CrMo2CN2 (P-6m2)

This crystal was built from TaMo2CN2 (P-6m2; itself made from MoN by substitution) by replacing Ta by Cr.

PBEsol: plane-wave DFT (VASP), gave the structure
PET-OMat-S: machine-learned potential, relaxed for itself

Computing times, on virtual CPUs of a shared server
Method | k-points | One run
PBEsol (VASP) | 16×16×5 | 79 s on 1 CPU
rSCAN (VASP) | 16×16×5 | 3.5 min on 1 CPU
PET-OMat-S | n/a | under 1 s on 1 CPU
One run is the wall time to compute the 6-atom cell from scratch, at fixed geometry with those k-points, plus any analysis of its bands, orbitals and charges, which differs between methods.

The properties listed below are for a state with no moment on Cr. The formation energy's elemental references include diamond-cubic C. The plasma energy is the unscreened one, from the bands' slopes on the Fermi surface, which was sampled on a fine grid of its own, and not on the k-mesh. It is not the plasmon's energy, which is shifted by transitions between bands. Among metals that have been measured, Drude fits to optical data mostly come within 10% of such values for simple and noble metals. They are up to about 40% lower for transition metals and their compounds, and lower still for strongly correlated ones. The mean over directions is a root mean square. The product ρλ of resistivity and mean free path follows from the Fermi surface alone, which was sampled on a fine grid of its own, and not on the k-mesh. It assumes one mean free path λ for all electrons, and gives neither ρ nor λ by itself. The smaller it is, the less resistivity a thin film's or wire's surfaces add. As a guide to real films it is rough: among metals that have been measured, fits to resistivity against thickness match it for some, and are larger for most, at times tenfold. The mean over directions is a harmonic one.

Property | Method and value
Formation energy (eV/atom) | PBEsol gives −0.503, PET-OMat-S gives −0.419
Volume per atom (Å³) | PBEsol gives 9.35, PET-OMat-S gives 9.69
Drude plasma energy (mean over directions), in eV | PBEsol gives 4.66
Resistivity times mean free path, ρλ (mean over directions), in 10⁻¹⁶ Ω m² | PBEsol gives 8.7

It has no band gap in PBEsol, and the states at the Fermi level are mainly Cr d and Mo d.

At 0 K, PET-OMat-S finds no imaginary vibration in a supercell of 24 atoms.

Hexagonal, P-6m2 (No. 187), with a = 2.818 Å, c = 8.159 Å
C 1e (2/3, 1/3, 0)
N 2i (2/3, 1/3, 0.345)
Mo 2g (0, 0, 0.173)
Cr 1b (0, 0, 1/2)